Relaxed structures: MoB2

Biaxial strain was applied to MoB2 in the (11-20) plane. Positive strain is tensile. The atoms and the rest of the lattice relaxed, so that the only stress is the imposed one.

MoB2 (P63/mmc), +1.5% biaxial strain in the (11-20) plane, relaxed in PBEsol (GPAW):
{"group": "Cmcm", "cell": {"a": 2.881, "b": 5.106, "c": 7.812}, "sites": [["B", "8f", 0, 0.3346, 0.5409], ["Mo", "4c", 0, 0.3348, 0.25]]}

MoB2 (P63/mmc), +1.5% biaxial strain in the (11-20) plane, relaxed in PBE (VASP):
{"group": "Cmcm", "cell": {"a": 2.902, "b": 5.142, "c": 7.856}, "sites": [["B", "8f", 0, 0.3345, 0.5402], ["Mo", "4c", 0, 0.3347, 0.25]]}

MoB2 (P63/mmc), +3% biaxial strain in the (11-20) plane, relaxed in PBEsol (GPAW):
{"group": "Cmcm", "cell": {"a": 2.862, "b": 5.181, "c": 7.927}, "sites": [["B", "8f", 0, 0.3357, 0.5405], ["Mo", "4c", 0, 0.3357, 0.25]]}

MoB2 (P63/mmc), +3% biaxial strain in the (11-20) plane, relaxed in PBE (VASP):
{"group": "Cmcm", "cell": {"a": 2.884, "b": 5.218, "c": 7.972}, "sites": [["B", "8f", 0, 0.3355, 0.5397], ["Mo", "4c", 0, 0.3356, 0.25]]}

MoB2 (P63/mmc), +4.5% biaxial strain in the (11-20) plane, relaxed in PBEsol (GPAW):
{"group": "Cmcm", "cell": {"a": 2.842, "b": 5.256, "c": 8.043}, "sites": [["B", "8f", 0, 0.3369, 0.5402], ["Mo", "4c", 0, 0.3362, 0.25]]}

MoB2 (P63/mmc), +4.5% biaxial strain in the (11-20) plane, relaxed in PBE (VASP):
{"group": "Cmcm", "cell": {"a": 2.867, "b": 5.294, "c": 8.088}, "sites": [["B", "8f", 0, 0.3364, 0.5392], ["Mo", "4c", 0, 0.336, 0.25]]}

MoB2 (P63/mmc), +4.5% biaxial strain in the (11-20) plane, other dimensions held, relaxed in PBEsol (GPAW):
{"group": "Cmcm", "cell": {"a": 2.904, "b": 5.256, "c": 8.043}, "sites": [["B", "8f", 0, 0.3354, 0.54], ["Mo", "4c", 0, 0.3354, 0.25]]}

MoB2 (P63/mmc), +4.5% biaxial strain in the (11-20) plane, other dimensions held, relaxed in PBE (VASP):
{"group": "Cmcm", "cell": {"a": 2.925, "b": 5.294, "c": 8.088}, "sites": [["B", "8f", 0, 0.3352, 0.5391], ["Mo", "4c", 0, 0.3352, 0.25]]}
